Relaxed structures: Zr5N5O2

One point defect at a time was put into Zr5N5O2: O vacancy; Zr vacancy (next to 5 N and 1 O); Zr vacancy (next to 4 N and 2 O). The perfect cell has 36 atoms. Its lattice was held, and the atoms relaxed.

Zr5N5O2 (C2/m), relaxed in r2SCAN:
{"group": "C2/m", "cell": {"a": 10.513, "b": 3.095, "c": 9.174, "beta": 105.72}, "sites": [["N", "2d", 0, 0.5, 0.5], ["N", "4i", 0.1566, 0.5, 0.0537], ["N", "4i", 0.2368, 0.5, 0.3534], ["O", "4i", 0.0456, 0, 0.7878], ["Zr", "2a", 0, 0, 0], ["Zr", "4i", 0.1125, 0, 0.4231], ["Zr", "4i", 0.2022, 0.5, 0.8088]]}

Zr5N5O2 (C2/m), relaxed in PBEsol:
{"group": "C2/m", "cell": {"a": 10.447, "b": 3.079, "c": 9.105, "beta": 105.85}, "sites": [["N", "2d", 0, 0.5, 0.5], ["N", "4i", 0.1571, 0.5, 0.054], ["N", "4i", 0.2364, 0.5, 0.3523], ["O", "4i", 0.0453, 0, 0.7874], ["Zr", "2a", 0, 0, 0], ["Zr", "4i", 0.1128, 0, 0.4228], ["Zr", "4i", 0.2014, 0.5, 0.8079]]}

A neutral O vacancy in Zr5N5O2 (C2/m), 36-atom cell, relaxed in r2SCAN:
35
Lattice="5.2563 -4.6431 -0.0047 -5.2563 -4.6431 0.0047 2.4776 0 -8.8329" pbc="T T T"
Zr 2.507 -6.194 -8.821
Zr -2.745 -4.643 -8.8
Zr 2.507 -3.092 -8.821
N 1.124 -4.643 -8.168
N 1.177 -7.748 -8.032
N 1.177 -1.539 -8.032
Zr -0.238 -6.19 -7.454
Zr 4.996 -4.643 -7.492
Zr -0.238 -3.096 -7.454
N 3.538 -6.184 -6.864
N 3.538 -3.102 -6.864
N -1.713 -4.643 -6.849
O 0.897 -6.162 -5.606
O 0.897 -3.124 -5.606
Zr 2.465 -7.731 -5.468
Zr 2.465 -1.555 -5.468
Zr 2.505 -4.643 -5.43
N 3.618 -6.187 -4.206
N -1.634 -4.643 -4.216
N 3.618 -3.099 -4.206
Zr -0.138 -6.187 -3.748
Zr 5.128 -4.643 -3.715
Zr -0.138 -3.099 -3.748
N 1.373 -7.758 -3.296
N 1.377 -4.643 -3.258
N 1.373 -1.529 -3.296
Zr 2.525 -6.194 -2.094
Zr -2.717 -4.643 -2.056
Zr 2.525 -3.092 -2.094
O -1.129 -6.204 -1.858
O -1.129 -3.082 -1.858
O 4.129 -4.643 -1.838
N 1.506 -7.733 -0.624
N 1.524 -4.643 -0.602
N 1.506 -1.553 -0.624

A neutral O vacancy in Zr5N5O2 (C2/m), 36-atom cell, relaxed in PBEsol:
35
Lattice="5.2237 -4.6179 -0.0095 -5.2237 -4.6179 0.0095 2.4704 0 -8.7638" pbc="T T T"
Zr 2.504 -6.162 -8.752
Zr 2.504 -3.074 -8.752
Zr -2.714 -4.618 -8.725
N 1.126 -4.618 -8.104
N 1.188 -7.706 -7.948
N 1.188 -1.53 -7.948
Zr -0.231 -6.158 -7.392
Zr 4.968 -4.618 -7.435
Zr -0.231 -3.078 -7.392
N 3.527 -6.151 -6.799
N -1.69 -4.618 -6.781
N 3.527 -3.085 -6.799
O 0.898 -6.125 -5.564
O 0.898 -3.111 -5.564
Zr 2.453 -7.681 -5.441
Zr 2.486 -4.618 -5.398
Zr 2.453 -1.555 -5.441
N 3.593 -6.155 -4.182
N -1.63 -4.618 -4.188
N 3.593 -3.081 -4.182
Zr -0.136 -6.154 -3.719
Zr 5.089 -4.618 -3.685
Zr -0.136 -3.082 -3.719
N 1.367 -7.716 -3.273
N 1.367 -1.519 -3.273
N 1.372 -4.618 -3.233
Zr 2.512 -6.162 -2.077
Zr 2.512 -3.074 -2.077
Zr -2.697 -4.618 -2.031
O -1.123 -6.172 -1.839
O 4.105 -4.618 -1.824
O -1.123 -3.064 -1.839
N 1.497 -7.69 -0.632
N 1.524 -4.618 -0.607
N 1.497 -1.546 -0.632

A neutral Zr vacancy (next to 5 N and 1 O) in Zr5N5O2 (C2/m), 36-atom cell, relaxed in r2SCAN:
35
Lattice="5.2563 -4.6431 -0.0047 -5.2563 -4.6431 0.0047 2.4776 0 -8.8329" pbc="T T T"
N 1.029 -4.643 -8.31
N 1.189 -7.619 -7.875
N 1.189 -1.668 -7.875
Zr 5.227 -4.643 -7.636
Zr -0.292 -6.178 -7.493
Zr -0.292 -3.109 -7.493
N 3.539 -6.173 -6.902
N 3.539 -3.113 -6.902
N -1.622 -4.643 -6.578
O 0.933 -6.122 -5.596
O 6.139 -4.643 -5.597
O 0.933 -3.164 -5.596
Zr 2.384 -7.724 -5.542
Zr 2.532 -4.643 -5.491
Zr 2.384 -1.563 -5.542
N -1.643 -4.643 -4.37
N 3.632 -6.195 -4.253
N 3.632 -3.091 -4.253
Zr -0.143 -6.194 -3.769
Zr -0.143 -3.092 -3.769
Zr 5.14 -4.643 -3.66
N 1.322 -4.643 -3.267
N 1.317 -7.727 -3.243
N 1.317 -1.56 -3.243
Zr 2.549 -6.176 -2.079
Zr 2.549 -3.11 -2.079
O -1.152 -6.184 -1.886
O 3.997 -4.643 -1.928
O -1.152 -3.102 -1.886
Zr -2.793 -4.643 -1.71
N 1.635 -7.598 -0.617
N 1.531 -4.643 -0.619
N 1.635 -1.688 -0.617
Zr 0.042 -6.313 -0.008
Zr 0.042 -2.973 -0.008

A neutral Zr vacancy (next to 5 N and 1 O) in Zr5N5O2 (C2/m), 36-atom cell, relaxed in PBEsol:
35
Lattice="5.2237 -4.6179 -0.0095 -5.2237 -4.6179 0.0095 2.4704 0 -8.7638" pbc="T T T"
N 1.043 -4.618 -8.236
N 1.199 -7.579 -7.8
N 1.199 -1.657 -7.8
Zr 5.188 -4.618 -7.564
Zr -0.289 -6.142 -7.435
Zr -0.289 -3.094 -7.435
N 3.533 -6.134 -6.84
N 3.533 -3.101 -6.84
N -1.597 -4.618 -6.512
O 0.926 -6.087 -5.555
O 6.099 -4.618 -5.557
O 0.926 -3.149 -5.555
Zr 2.371 -7.679 -5.503
Zr 2.511 -4.618 -5.46
Zr 2.371 -1.556 -5.503
N -1.635 -4.618 -4.339
N 3.607 -6.16 -4.223
N 3.607 -3.076 -4.223
Zr -0.136 -6.161 -3.74
Zr -0.136 -3.074 -3.74
Zr 5.096 -4.618 -3.637
N 1.323 -7.69 -3.217
N 1.323 -4.618 -3.239
N 1.323 -1.546 -3.217
Zr 2.537 -6.142 -2.056
Zr 2.537 -3.094 -2.056
O -1.142 -6.146 -1.869
O 3.984 -4.618 -1.897
O -1.142 -3.09 -1.869
Zr -2.768 -4.618 -1.73
N 1.62 -7.556 -0.624
N 1.511 -4.618 -0.624
N 1.62 -1.679 -0.624
Zr 0.041 -6.268 -0.013
Zr 0.041 -2.968 -0.013

A neutral Zr vacancy (next to 4 N and 2 O) in Zr5N5O2 (C2/m), 36-atom cell, relaxed in r2SCAN:
{"group": "C2/m", "cell": {"a": 10.513, "b": 9.286, "c": 9.174, "beta": 105.72}, "sites": [["N", "2a", 0, 0, 0], ["N", "4g", 0, 0.3325, 0], ["N", "4i", 0.158, 0, 0.5573], ["N", "4i", 0.2338, 0, 0.8587], ["N", "8j", 0.1673, 0.3213, 0.5511], ["N", "8j", 0.2311, 0.3313, 0.8524], ["O", "4i", 0.053, 0.5, 0.2824], ["O", "8j", 0.0457, 0.1664, 0.2884], ["Zr", "4h", 0, 0.1845, 0.5], ["Zr", "4i", 0.1074, 0.5, 0.9075], ["Zr", "4i", 0.2188, 0, 0.3415], ["Zr", "8j", 0.1145, 0.1649, 0.9234], ["Zr", "8j", 0.1951, 0.3348, 0.3043]]}

A neutral Zr vacancy (next to 4 N and 2 O) in Zr5N5O2 (C2/m), 36-atom cell, relaxed in PBEsol:
{"group": "C2/m", "cell": {"a": 10.447, "b": 9.236, "c": 9.105, "beta": 105.85}, "sites": [["N", "2a", 0, 0, 0], ["N", "4g", 0, 0.3326, 0], ["N", "4i", 0.1569, 0, 0.558], ["N", "4i", 0.2339, 0, 0.8575], ["N", "8j", 0.1682, 0.3214, 0.5503], ["N", "8j", 0.231, 0.3316, 0.8508], ["O", "4i", 0.0523, 0.5, 0.2842], ["O", "8j", 0.0456, 0.1653, 0.2878], ["Zr", "4h", 0, 0.1832, 0.5], ["Zr", "4i", 0.1071, 0.5, 0.907], ["Zr", "4i", 0.2164, 0, 0.3376], ["Zr", "8j", 0.1147, 0.165, 0.9231], ["Zr", "8j", 0.1951, 0.3349, 0.304]]}
